Relaxed structures: Rb2Se

Hydrostatic pressure was applied to Rb2Se. The atoms and the lattice relaxed at each pressure.

Rb2Se (Fm-3m), relaxed in SCAN (GPAW):
{"group": "Fm-3m", "cell": {"a": 8.012}, "sites": [["Rb", "8c", 0.25, 0.25, 0.25], ["Se", "4a", 0, 0, 0]]}

Rb2Se (Fm-3m), at 1 GPa, relaxed in r2SCAN (VASP):
{"group": "Fm-3m", "cell": {"a": 7.9}, "sites": [["Rb", "8c", 0.25, 0.25, 0.25], ["Se", "4a", 0, 0, 0]]}

Rb2Se (Fm-3m), at 1 GPa, relaxed in SCAN (GPAW):
{"group": "Fm-3m", "cell": {"a": 7.866}, "sites": [["Rb", "8c", 0.25, 0.25, 0.25], ["Se", "4a", 0, 0, 0]]}

Rb2Se (Fm-3m), at 2 GPa, relaxed in r2SCAN (VASP):
{"group": "Fm-3m", "cell": {"a": 7.78}, "sites": [["Rb", "8c", 0.25, 0.25, 0.25], ["Se", "4a", 0, 0, 0]]}

Rb2Se (Fm-3m), at 2 GPa, relaxed in SCAN (GPAW):
{"group": "Fm-3m", "cell": {"a": 7.75}, "sites": [["Rb", "8c", 0.25, 0.25, 0.25], ["Se", "4a", 0, 0, 0]]}

Rb2Se (Fm-3m), at 4 GPa, relaxed in r2SCAN (VASP):
{"group": "Fm-3m", "cell": {"a": 7.595}, "sites": [["Rb", "8c", 0.25, 0.25, 0.25], ["Se", "4a", 0, 0, 0]]}

Rb2Se (Fm-3m), at 4 GPa, relaxed in PBEsol (VASP):
{"group": "Fm-3m", "cell": {"a": 7.506}, "sites": [["Rb", "8c", 0.25, 0.25, 0.25], ["Se", "4a", 0, 0, 0]]}

Rb2Se (Fm-3m), at 4 GPa, relaxed in SCAN (GPAW):
{"group": "Fm-3m", "cell": {"a": 7.571}, "sites": [["Rb", "8c", 0.25, 0.25, 0.25], ["Se", "4a", 0, 0, 0]]}
